Relaxed structures: CoNi3Cu2

Films of CoNi3Cu2 with (11-20) faces were cut to different thicknesses. Each has the bulk's composition, and bare surfaces. The in-plane lattice was held at the bulk's, and all atoms relaxed.

The (11-20) surface of CoNi3Cu2 (P3m1), 3.7 Å film, spin-polarized, relaxed in r2SCAN:
18
Lattice="12.2419 0 0 0 4.2858 0 0 0 15.4663" pbc="T T F"
Cu 10.23 0.726 6.52
Cu 8.133 3.577 6.519
Co 4.074 0.719 6.598
Ni 0.045 2.14 6.598
Ni 6.07 2.14 6.6
Ni 2.051 3.563 6.595
Ni 6.085 0.016 7.733
Ni 2.059 1.384 7.733
Cu 8.166 1.423 7.733
Co 4.066 2.858 7.733
Cu 10.204 2.881 7.733
Ni 0.027 4.279 7.733
Co 4.074 0.719 8.868
Cu 10.23 0.726 8.947
Ni 0.045 2.14 8.869
Ni 6.07 2.14 8.867
Ni 2.051 3.563 8.871
Cu 8.133 3.577 8.947

The (11-20) surface of CoNi3Cu2 (P3m1), 3.7 Å film, spin-polarized, relaxed in PBEsol:
18
Lattice="12.1424 0 0 0 4.2718 0 0 0 15.4663" pbc="T T F"
Cu 10.151 0.744 6.519
Cu 8.06 3.545 6.518
Co 4.038 0.688 6.624
Ni 6.005 2.099 6.596
Ni 0.052 2.175 6.603
Ni 2.053 3.564 6.598
Ni 0.03 0.04 7.733
Ni 2.044 1.408 7.733
Cu 8.089 1.401 7.733
Co 4.033 2.831 7.733
Cu 10.124 2.89 7.733
Ni 6.032 4.247 7.733
Co 4.038 0.688 8.842
Cu 10.151 0.744 8.947
Ni 6.005 2.099 8.87
Ni 0.052 2.175 8.864
Cu 8.06 3.545 8.948
Ni 2.053 3.564 8.869

The (11-20) surface of CoNi3Cu2 (P3m1), 4.9 Å film, spin-polarized, relaxed in r2SCAN:
24
Lattice="12.2419 0 0 0 4.2858 0 0 0 16.6995" pbc="T T F"
Cu 10.241 0.73 6.53
Cu 8.124 3.561 6.519
Ni 6.055 2.104 6.607
Ni 0.055 2.168 6.604
Ni 2.063 3.59 6.622
Co 4.073 0.703 6.677
Ni 0.021 0.024 7.727
Ni 2.035 1.418 7.685
Cu 8.158 1.411 7.667
Co 4.08 2.851 7.67
Cu 10.207 2.886 7.658
Ni 6.097 4.267 7.684
Co 4.08 0.709 9.029
Cu 10.207 0.743 9.041
Ni 6.097 2.124 9.015
Ni 0.021 2.167 8.973
Ni 2.035 3.561 9.014
Cu 8.158 3.554 9.033
Co 4.073 2.846 10.022
Ni 0.055 0.025 10.096
Ni 2.063 1.447 10.077
Ni 6.055 4.247 10.092
Cu 8.124 1.418 10.18
Cu 10.241 2.873 10.17

The (11-20) surface of CoNi3Cu2 (P3m1), 4.9 Å film, spin-polarized, relaxed in PBEsol:
24
Lattice="12.1424 0 0 0 4.2718 0 0 0 16.6995" pbc="T T F"
Cu 10.159 0.736 6.529
Cu 8.053 3.552 6.525
Ni 5.992 2.1 6.606
Ni 0.063 2.17 6.621
Ni 2.055 3.573 6.624
Co 4.037 0.682 6.666
Ni 0.029 0.033 7.706
Ni 2.041 1.416 7.679
Cu 8.084 1.41 7.669
Co 4.036 2.83 7.688
Cu 10.129 2.88 7.665
Ni 6.035 4.249 7.699
Co 4.036 0.694 9.011
Cu 10.129 0.744 9.034
Ni 6.035 2.113 9.001
Ni 0.029 2.169 8.993
Cu 8.084 3.546 9.031
Ni 2.041 3.552 9.02
Co 4.037 2.818 10.033
Ni 0.063 0.034 10.078
Ni 2.055 1.438 10.075
Ni 5.992 4.236 10.094
Cu 8.053 1.416 10.175
Cu 10.159 2.871 10.17

The (11-20) surface of CoNi3Cu2 (P3m1), 6.2 Å film, spin-polarized, relaxed in r2SCAN:
30
Lattice="12.2419 0 0 0 4.2858 0 0 0 17.9326" pbc="T T F"
Cu 10.244 0.723 6.501
Cu 8.118 3.568 6.495
Co 4.071 0.706 6.643
Ni 6.044 2.123 6.622
Ni 0.064 2.163 6.61
Ni 2.062 3.577 6.617
Ni 0.032 0.008 7.695
Ni 2.053 1.414 7.697
Cu 8.159 1.416 7.662
Co 4.059 2.855 7.705
Cu 10.206 2.876 7.656
Ni 6.09 4.278 7.697
Co 4.085 0.714 8.966
Cu 10.223 0.731 8.966
Ni 6.088 2.133 8.966
Ni 0.024 2.159 8.966
Ni 2.048 3.58 8.966
Cu 8.153 3.557 8.966
Ni 0.032 0.008 10.237
Ni 2.053 1.414 10.236
Co 4.059 2.855 10.228
Ni 6.09 4.278 10.236
Cu 8.159 1.416 10.271
Cu 10.206 2.876 10.277
Co 4.071 0.706 11.289
Ni 6.044 2.123 11.311
Ni 0.064 2.163 11.323
Ni 2.062 3.577 11.316
Cu 10.244 0.723 11.431
Cu 8.118 3.568 11.438

The (11-20) surface of CoNi3Cu2 (P3m1), 6.2 Å film, spin-polarized, relaxed in PBEsol:
30
Lattice="12.1424 0 0 0 4.2718 0 0 0 17.9326" pbc="T T F"
Cu 10.164 0.724 6.503
Cu 8.049 3.553 6.501
Ni 5.99 2.114 6.619
Ni 0.065 2.16 6.624
Ni 2.059 3.566 6.624
Co 4.031 0.698 6.651
Ni 0.033 0.02 7.709
Ni 2.044 1.416 7.701
Cu 8.087 1.409 7.665
Co 4.031 2.839 7.724
Cu 10.128 2.871 7.663
Ni 6.029 4.26 7.702
Co 4.042 0.706 8.966
Cu 10.137 0.734 8.966
Ni 6.038 2.118 8.966
Ni 0.027 2.155 8.966
Cu 8.08 3.545 8.966
Ni 2.038 3.562 8.966
Ni 0.033 0.02 10.223
Ni 2.044 1.416 10.231
Co 4.031 2.839 10.208
Ni 6.029 4.26 10.23
Cu 8.087 1.409 10.268
Cu 10.128 2.871 10.27
Co 4.031 0.698 11.282
Ni 5.99 2.114 11.313
Ni 0.065 2.16 11.309
Ni 2.059 3.566 11.309
Cu 10.164 0.724 11.43
Cu 8.049 3.553 11.432

The (11-20) surface of CoNi3Cu2 (P3m1), 7.4 Å film, spin-polarized, relaxed in r2SCAN:
36
Lattice="12.2419 0 0 0 4.2858 0 0 0 19.1658" pbc="T T F"
Cu 10.249 0.722 6.492
Cu 8.114 3.569 6.491
Ni 6.056 2.111 6.614
Ni 0.067 2.162 6.616
Ni 2.049 3.592 6.622
Co 4.067 0.703 6.676
Cu 8.164 1.411 7.645
Cu 10.209 2.879 7.638
Ni 0.022 0.021 7.72
Ni 2.054 1.42 7.727
Co 4.066 2.849 7.692
Ni 6.085 4.26 7.715
Co 4.077 0.7 9.015
Cu 10.221 0.742 8.965
Ni 6.093 2.114 8.956
Ni 0.026 2.175 8.966
Ni 2.041 3.591 8.956
Cu 8.154 3.552 8.965
Ni 0.026 0.032 10.2
Ni 2.041 1.448 10.21
Cu 8.154 1.409 10.201
Co 4.077 2.843 10.151
Cu 10.221 2.885 10.201
Ni 6.093 4.257 10.21
Ni 0.022 2.164 11.446
Ni 2.054 3.563 11.439
Co 4.066 0.706 11.474
Cu 10.209 0.737 11.528
Ni 6.085 2.117 11.451
Cu 8.164 3.554 11.521
Ni 0.067 0.019 12.55
Ni 2.049 1.449 12.544
Co 4.067 2.846 12.49
Ni 6.056 4.254 12.552
Cu 8.114 1.426 12.675
Cu 10.249 2.864 12.674

The (11-20) surface of CoNi3Cu2 (P3m1), 7.4 Å film, spin-polarized, relaxed in PBEsol:
36
Lattice="12.1424 0 0 0 4.2718 0 0 0 19.1658" pbc="T T F"
Cu 10.171 0.724 6.504
Cu 8.042 3.558 6.502
Ni 5.987 2.105 6.61
Ni 0.079 2.161 6.625
Ni 2.053 3.574 6.629
Co 4.029 0.694 6.673
Cu 10.133 2.87 7.646
Ni 0.032 0.027 7.734
Ni 2.05 1.42 7.731
Cu 8.084 1.411 7.653
Co 4.033 2.838 7.707
Ni 6.025 4.25 7.728
Co 4.037 0.699 8.998
Cu 10.134 0.735 8.967
Ni 6.034 2.115 8.963
Ni 0.025 2.16 8.969
Cu 8.08 3.544 8.965
Ni 2.039 3.562 8.976
Ni 0.025 0.024 10.197
Ni 2.039 1.426 10.19
Cu 8.08 1.408 10.201
Co 4.037 2.835 10.168
Cu 10.134 2.871 10.199
Ni 6.034 4.251 10.203
Ni 6.025 2.114 11.438
Ni 0.032 2.163 11.432
Ni 2.05 3.556 11.435
Co 4.033 0.702 11.459
Cu 10.133 0.734 11.52
Cu 8.084 3.547 11.513
Ni 0.079 0.025 12.541
Ni 2.053 1.438 12.537
Co 4.029 2.83 12.493
Ni 5.987 4.241 12.556
Cu 8.042 1.422 12.664
Cu 10.171 2.86 12.662
